Relaxed structures: Pd7Ni

One point defect at a time was put into Pd7Ni: Pd vacancy (next to 12 Pd); Pd vacancy (next to 2 Ni and 10 Pd); H interstitial. The perfect cell has 32 atoms. Its lattice was held, and the atoms relaxed.

Pd7Ni (Fm-3m), spin-polarized, relaxed in r2SCAN:
{"group": "Fm-3m", "cell": {"a": 7.744}, "sites": [["Ni", "4a", 0, 0, 0], ["Pd", "4b", 0, 0, 0.5], ["Pd", "24d", 0, 0.25, 0.25]]}

Pd7Ni (Fm-3m), spin-polarized, relaxed in r2SCAN+rVV10:
{"group": "Fm-3m", "cell": {"a": 7.709}, "sites": [["Ni", "4a", 0, 0, 0], ["Pd", "4b", 0, 0, 0.5], ["Pd", "24d", 0, 0.25, 0.25]]}

A neutral Pd vacancy (next to 12 Pd) in Pd7Ni (Fm-3m), 32-atom cell, spin-polarized, relaxed in r2SCAN:
{"group": "Pm-3m", "cell": {"a": 7.744}, "sites": [["Ni", "1a", 0, 0, 0], ["Ni", "3c", 0, 0.5, 0.5], ["Pd", "3d", 0, 0, 0.5], ["Pd", "12i", 0, 0.2515, 0.2515], ["Pd", "12j", 0.2546, 0.2546, 0.5]]}

A neutral Pd vacancy (next to 12 Pd) in Pd7Ni (Fm-3m), 32-atom cell, spin-polarized, relaxed in PBEsol:
{"group": "Pm-3m", "cell": {"a": 7.676}, "sites": [["Ni", "1a", 0, 0, 0], ["Ni", "3c", 0, 0.5, 0.5], ["Pd", "3d", 0, 0, 0.5], ["Pd", "12i", 0, 0.2515, 0.2515], ["Pd", "12j", 0.2544, 0.2544, 0.5]]}

A neutral Pd vacancy (next to 2 Ni and 10 Pd) in Pd7Ni (Fm-3m), 32-atom cell, spin-polarized, relaxed in r2SCAN:
{"group": "Cmmm", "cell": {"a": 10.952, "b": 10.952, "c": 7.744}, "sites": [["Ni", "4h", 0.2491, 0, 0.5], ["Ni", "4i", 0, 0.25, 0], ["Pd", "2b", 0, 0.5, 0], ["Pd", "2c", 0, 0.5, 0.5], ["Pd", "2d", 0, 0, 0.5], ["Pd", "4e", 0.25, 0.25, 0], ["Pd", "4f", 0.25, 0.25, 0.5], ["Pd", "4g", 0.246, 0, 0], ["Pd", "4j", 0, 0.2485, 0.5], ["Pd", "16r", 0.122, 0.1235, 0.2441], ["Pd", "16r", 0.1261, 0.3749, 0.2499]]}

A neutral Pd vacancy (next to 2 Ni and 10 Pd) in Pd7Ni (Fm-3m), 32-atom cell, spin-polarized, relaxed in PBEsol:
{"group": "Cmmm", "cell": {"a": 10.856, "b": 10.856, "c": 7.676}, "sites": [["Ni", "4h", 0.2471, 0, 0.5], ["Ni", "4i", 0, 0.2516, 0], ["Pd", "2b", 0, 0.5, 0], ["Pd", "2c", 0, 0.5, 0.5], ["Pd", "2d", 0, 0, 0.5], ["Pd", "4e", 0.25, 0.25, 0], ["Pd", "4f", 0.25, 0.25, 0.5], ["Pd", "4g", 0.2458, 0, 0], ["Pd", "4j", 0, 0.2483, 0.5], ["Pd", "16r", 0.1217, 0.1233, 0.2433], ["Pd", "16r", 0.1263, 0.3747, 0.25]]}

A neutral H interstitial in Pd7Ni (Fm-3m), 32-atom cell, spin-polarized, relaxed in r2SCAN:
{"group": "P4mm", "cell": {"a": 7.744, "c": 7.744}, "sites": [["H", "1b", 0.5, 0.5, 0.7781], ["Ni", "1a", 0, 0, 0.9992], ["Ni", "1b", 0.5, 0.5, 0.003], ["Ni", "2c", 0, 0.5, 0.4991], ["Pd", "1a", 0, 0, 0.4991], ["Pd", "1b", 0.5, 0.5, 0.4963], ["Pd", "2c", 0, 0.5, 0.9995], ["Pd", "4d", 0.2474, 0.2474, 0.498], ["Pd", "4d", 0.254, 0.254, 0.0003], ["Pd", "4e", 0, 0.2473, 0.7528], ["Pd", "4e", 0, 0.2479, 0.2454], ["Pd", "4f", 0.2452, 0.5, 0.7452], ["Pd", "4f", 0.2473, 0.5, 0.2526]]}

A neutral H interstitial in Pd7Ni (Fm-3m), 32-atom cell, spin-polarized, relaxed in PBEsol:
{"group": "P4mm", "cell": {"a": 7.676, "c": 7.676}, "sites": [["H", "1b", 0.5, 0.5, 0.7747], ["Ni", "1a", 0, 0, 0.9994], ["Ni", "1b", 0.5, 0.5, 0.0054], ["Ni", "2c", 0, 0.5, 0.4984], ["Pd", "1a", 0, 0, 0.4989], ["Pd", "1b", 0.5, 0.5, 0.4964], ["Pd", "2c", 0, 0.5, 0.9998], ["Pd", "4d", 0.2488, 0.2488, 0], ["Pd", "4d", 0.2492, 0.2492, 0.4983], ["Pd", "4e", 0, 0.2493, 0.7491], ["Pd", "4e", 0, 0.2499, 0.2493], ["Pd", "4f", 0.2468, 0.5, 0.7487], ["Pd", "4f", 0.2495, 0.5, 0.2492]]}

A neutral H interstitial in Pd7Ni (Fm-3m), 32-atom cell, spin-polarized, relaxed in r2SCAN+rVV10:
{"group": "P4mm", "cell": {"a": 7.709, "c": 7.709}, "sites": [["H", "1b", 0.5, 0.5, 0.7785], ["Ni", "1a", 0, 0, 0.9992], ["Ni", "1b", 0.5, 0.5, 0.0036], ["Ni", "2c", 0, 0.5, 0.4989], ["Pd", "1a", 0, 0, 0.499], ["Pd", "1b", 0.5, 0.5, 0.4963], ["Pd", "2c", 0, 0.5, 0.9996], ["Pd", "4d", 0.2476, 0.2476, 0.498], ["Pd", "4d", 0.2537, 0.2537, 0.0002], ["Pd", "4e", 0, 0.2475, 0.7526], ["Pd", "4e", 0, 0.248, 0.2457], ["Pd", "4f", 0.2452, 0.5, 0.7453], ["Pd", "4f", 0.2474, 0.5, 0.2524]]}
